Relaxed structures: Mg4PdAl

Films of Mg4PdAl with (100) faces were cut to different thicknesses. Each has the bulk's composition, and bare surfaces. The in-plane lattice was held at the bulk's, and all atoms relaxed.

Mg4PdAl (I422), relaxed in PBEsol (our DFT code):
{"group": "I422", "cell": {"a": 6.721, "c": 5.159}, "sites": [["Al", "2b", 0, 0, 0.5], ["Mg", "8j", 0.1612, 0.3388, 0.25], ["Pd", "2a", 0, 0, 0]]}

Mg4PdAl (I422), relaxed in MS-B86bl (VASP):
{"group": "I422", "cell": {"a": 6.79, "c": 5.214}, "sites": [["Al", "2b", 0, 0, 0.5], ["Mg", "8j", 0.1621, 0.3379, 0.25], ["Pd", "2a", 0, 0, 0]]}

The (100) surface of Mg4PdAl (I422), 6.7 Å film, relaxed in r2SCAN (our DFT code):
12
Lattice="6.7248 0 0 0 5.1853 0 0 0 18.5277" pbc="T T F"
Mg 5.587 1.512 6.707
Mg 1.138 3.673 6.707
Al 3.362 0 7.405
Pd 3.362 2.593 7.744
Mg 1.106 1.266 8.674
Mg 5.619 3.919 8.674
Mg 4.468 1.326 9.854
Mg 2.257 3.859 9.854
Pd 0 0 10.784
Al 0 2.593 11.123
Mg 2.225 1.08 11.82
Mg 4.5 4.105 11.82

The (100) surface of Mg4PdAl (I422), 6.7 Å film, relaxed in PBEsol (our DFT code):
12
Lattice="6.7207 0 0 0 5.1594 0 0 0 18.5277" pbc="T T F"
Mg 5.579 1.517 6.687
Mg 1.141 3.642 6.687
Al 3.36 0 7.412
Pd 3.36 2.58 7.755
Mg 1.102 1.256 8.662
Mg 5.618 3.904 8.662
Mg 4.463 1.324 9.866
Mg 2.258 3.835 9.866
Pd 0 0 10.773
Al 0 2.58 11.115
Mg 2.219 1.063 11.84
Mg 4.502 4.097 11.84

The (100) surface of Mg4PdAl (I422), 6.7 Å film, relaxed in MS-B86bl (VASP):
12
Lattice="6.7899 0 0 0 5.2142 0 0 0 18.5277" pbc="T T F"
Mg 5.63 1.548 6.667
Mg 1.16 3.666 6.667
Al 3.395 0 7.373
Pd 3.395 2.607 7.753
Mg 1.116 1.27 8.658
Mg 5.674 3.944 8.658
Mg 4.511 1.337 9.87
Mg 2.279 3.877 9.87
Pd 0 0 10.775
Al 0 2.607 11.154
Mg 2.235 1.059 11.861
Mg 4.555 4.155 11.861

The (100) surface of Mg4PdAl (I422), 10.1 Å film, relaxed in r2SCAN (our DFT code):
18
Lattice="6.7248 0 0 0 5.1853 0 0 0 21.888" pbc="T T F"
Mg 5.605 1.52 6.684
Mg 1.12 3.665 6.684
Al 3.362 0 7.293
Pd 3.362 2.593 7.66
Mg 1.145 1.25 8.691
Mg 5.58 3.935 8.691
Mg 4.401 1.279 9.835
Mg 2.324 3.906 9.835
Pd 0 0 10.944
Al 0 2.593 10.944
Mg 2.324 1.279 12.053
Mg 4.401 3.906 12.053
Mg 5.58 1.25 13.197
Mg 1.145 3.935 13.197
Pd 3.362 2.593 14.228
Al 3.362 0 14.595
Mg 1.12 1.52 15.204
Mg 5.605 3.665 15.204

The (100) surface of Mg4PdAl (I422), 10.1 Å film, relaxed in PBEsol (our DFT code):
18
Lattice="6.7207 0 0 0 5.1594 0 0 0 21.888" pbc="T T F"
Mg 5.585 1.538 6.642
Mg 1.135 3.621 6.642
Al 3.36 0 7.306
Pd 3.36 2.58 7.683
Mg 1.126 1.244 8.677
Mg 5.594 3.915 8.677
Mg 4.403 1.268 9.842
Mg 2.317 3.891 9.842
Pd 0 0 10.944
Al 0 2.58 10.944
Mg 2.317 1.268 12.046
Mg 4.403 3.891 12.046
Mg 5.594 1.244 13.212
Mg 1.126 3.915 13.212
Pd 3.36 2.58 14.205
Al 3.36 0 14.582
Mg 1.135 1.538 15.246
Mg 5.585 3.621 15.246

The (100) surface of Mg4PdAl (I422), 10.1 Å film, relaxed in MS-B86bl (VASP):
18
Lattice="6.7899 0 0 0 5.2142 0 0 0 21.888" pbc="T T F"
Mg 5.628 1.58 6.593
Mg 1.162 3.634 6.593
Al 3.395 0 7.243
Pd 3.395 2.607 7.662
Mg 1.141 1.258 8.657
Mg 5.649 3.956 8.657
Mg 4.452 1.278 9.827
Mg 2.338 3.936 9.827
Pd 0 0 10.944
Al 0 2.607 10.944
Mg 2.338 1.278 12.061
Mg 4.452 3.936 12.061
Mg 5.649 1.258 13.231
Mg 1.141 3.956 13.231
Pd 3.395 2.607 14.227
Al 3.395 0 14.645
Mg 1.162 1.58 15.295
Mg 5.628 3.634 15.295

The (100) surface of Mg4PdAl (I422), 13.4 Å film, relaxed in r2SCAN (our DFT code):
24
Lattice="6.7248 0 0 0 5.1853 0 0 0 25.2484" pbc="T T F"
Mg 5.601 1.521 6.703
Mg 1.123 3.665 6.703
Al 3.362 0 7.331
Pd 3.362 2.593 7.697
Mg 1.135 1.236 8.67
Mg 5.59 3.949 8.67
Mg 4.403 1.285 9.855
Mg 2.322 3.9 9.855
Pd 0 0 10.911
Al 0 2.593 10.889
Mg 2.275 1.301 12.055
Mg 4.45 3.884 12.055
Mg 5.637 1.291 13.194
Mg 1.088 3.894 13.194
Pd 3.362 2.593 14.338
Al 3.362 0 14.359
Mg 1.041 1.308 15.393
Mg 5.684 3.878 15.393
Mg 4.497 1.356 16.578
Mg 2.227 3.829 16.578
Pd 0 0 17.551
Al 0 2.593 17.917
Mg 2.239 1.072 18.545
Mg 4.486 4.113 18.545

The (100) surface of Mg4PdAl (I422), 13.4 Å film, relaxed in PBEsol (our DFT code):
24
Lattice="6.7207 0 0 0 5.1594 0 0 0 25.2484" pbc="T T F"
Mg 5.585 1.533 6.669
Mg 1.136 3.626 6.669
Al 3.36 0 7.343
Pd 3.36 2.58 7.715
Mg 1.12 1.228 8.659
Mg 5.601 3.931 8.659
Mg 4.404 1.278 9.863
Mg 2.317 3.882 9.863
Pd 0 0 10.912
Al 0 2.58 10.892
Mg 2.277 1.292 12.049
Mg 4.444 3.867 12.049
Mg 5.637 1.288 13.199
Mg 1.083 3.872 13.199
Pd 3.36 2.58 14.336
Al 3.36 0 14.356
Mg 1.043 1.302 15.385
Mg 5.677 3.857 15.385
Mg 4.48 1.351 16.589
Mg 2.24 3.808 16.589
Pd 0 0 17.533
Al 0 2.58 17.906
Mg 2.225 1.047 18.58
Mg 4.496 4.113 18.58

The (100) surface of Mg4PdAl (I422), 13.4 Å film, relaxed in MS-B86bl (VASP):
24
Lattice="6.7899 0 0 0 5.2142 0 0 0 25.2484" pbc="T T F"
Mg 5.635 1.564 6.616
Mg 1.155 3.65 6.616
Al 3.395 0 7.263
Pd 3.395 2.607 7.674
Mg 1.137 1.241 8.625
Mg 5.653 3.973 8.625
Mg 4.45 1.289 9.833
Mg 2.34 3.925 9.833
Pd 0 0 10.894
Al 0 2.607 10.873
Mg 2.293 1.304 12.049
Mg 4.497 3.911 12.049
Mg 5.688 1.303 13.2
Mg 1.102 3.911 13.2
Al 3.395 0 14.375
Pd 3.395 2.607 14.354
Mg 1.055 1.318 15.415
Mg 5.734 3.896 15.415
Mg 4.532 1.366 16.623
Mg 2.258 3.848 16.623
Pd 0 0 17.574
Al 0 2.607 17.986
Mg 2.24 1.043 18.633
Mg 4.55 4.171 18.633

The (100) surface of Mg4PdAl (I422), 16.8 Å film, relaxed in r2SCAN (our DFT code):
30
Lattice="6.7248 0 0 0 5.1853 0 0 0 28.6088" pbc="T T F"
Mg 5.602 1.524 6.682
Mg 1.123 3.662 6.682
Al 3.362 0 7.318
Pd 3.362 2.593 7.68
Mg 1.137 1.239 8.669
Mg 5.588 3.947 8.669
Mg 4.407 1.283 9.838
Mg 2.318 3.903 9.838
Pd 0 0 10.918
Al 0 2.593 10.897
Mg 2.273 1.299 12.032
Mg 4.452 3.887 12.032
Mg 5.643 1.293 13.203
Mg 1.082 3.892 13.203
Al 3.362 0 14.304
Pd 3.362 2.593 14.304
Mg 1.082 1.293 15.406
Mg 5.643 3.892 15.406
Mg 4.452 1.299 16.577
Mg 2.273 3.887 16.577
Pd 0 0 17.691
Al 0 2.593 17.712
Mg 2.318 1.283 18.77
Mg 4.407 3.903 18.77
Mg 5.588 1.239 19.94
Mg 1.137 3.947 19.94
Pd 3.362 2.593 20.929
Al 3.362 0 21.291
Mg 1.123 1.524 21.927
Mg 5.602 3.662 21.927

The (100) surface of Mg4PdAl (I422), 16.8 Å film, relaxed in PBEsol (our DFT code):
30
Lattice="6.7207 0 0 0 5.1594 0 0 0 28.6088" pbc="T T F"
Mg 5.582 1.542 6.647
Mg 1.139 3.617 6.647
Al 3.36 0 7.331
Pd 3.36 2.58 7.703
Mg 1.121 1.231 8.659
Mg 5.6 3.928 8.659
Mg 4.407 1.274 9.849
Mg 2.314 3.885 9.849
Pd 0 0 10.92
Al 0 2.58 10.903
Mg 2.275 1.29 12.029
Mg 4.446 3.869 12.029
Mg 5.644 1.289 13.212
Mg 1.077 3.87 13.212
Al 3.36 0 14.304
Pd 3.36 2.58 14.304
Mg 1.077 1.289 15.397
Mg 5.644 3.87 15.397
Mg 4.446 1.29 16.58
Mg 2.275 3.869 16.58
Pd 0 0 17.688
Al 0 2.58 17.706
Mg 2.314 1.274 18.759
Mg 4.407 3.885 18.759
Mg 5.6 1.231 19.949
Mg 1.121 3.928 19.949
Pd 3.36 2.58 20.906
Al 3.36 0 21.277
Mg 1.139 1.542 21.961
Mg 5.582 3.617 21.961

The (100) surface of Mg4PdAl (I422), 16.8 Å film, relaxed in MS-B86bl (VASP):
30
Lattice="6.7899 0 0 0 5.2142 0 0 0 28.6088" pbc="T T F"
Mg 5.622 1.59 6.565
Mg 1.168 3.624 6.565
Al 3.395 0 7.237
Pd 3.395 2.607 7.654
Mg 1.136 1.244 8.609
Mg 5.654 3.97 8.609
Mg 4.455 1.286 9.804
Mg 2.334 3.929 9.804
Pd 0 0 10.885
Al 0 2.607 10.87
Mg 2.29 1.301 12.014
Mg 4.5 3.913 12.014
Mg 5.695 1.304 13.197
Mg 1.095 3.91 13.197
Al 3.395 0 14.304
Pd 3.395 2.607 14.304
Mg 1.095 1.304 15.412
Mg 5.695 3.91 15.412
Mg 4.5 1.301 16.595
Mg 2.29 3.913 16.595
Pd 0 0 17.724
Al 0 2.607 17.739
Mg 2.334 1.286 18.805
Mg 4.455 3.929 18.805
Mg 5.654 1.244 20
Mg 1.136 3.97 20
Pd 3.395 2.607 20.954
Al 3.395 0 21.372
Mg 1.168 1.59 22.044
Mg 5.622 3.624 22.044
